Relaxed structures: BaB6

In BaB6, every Ba atom was replaced by Ca, Sr, Y or La. Each began in the structure of BaB6, and the atoms and the lattice relaxed within its symmetry.

CaB6 (Pm-3m), held on the lattice of BaB6, relaxed in PBEsol (VASP):
{"group": "Pm-3m", "cell": {"a": 4.252}, "sites": [["B", "6f", 0.2034, 0.5, 0.5], ["Ca", "1a", 0, 0, 0]]}
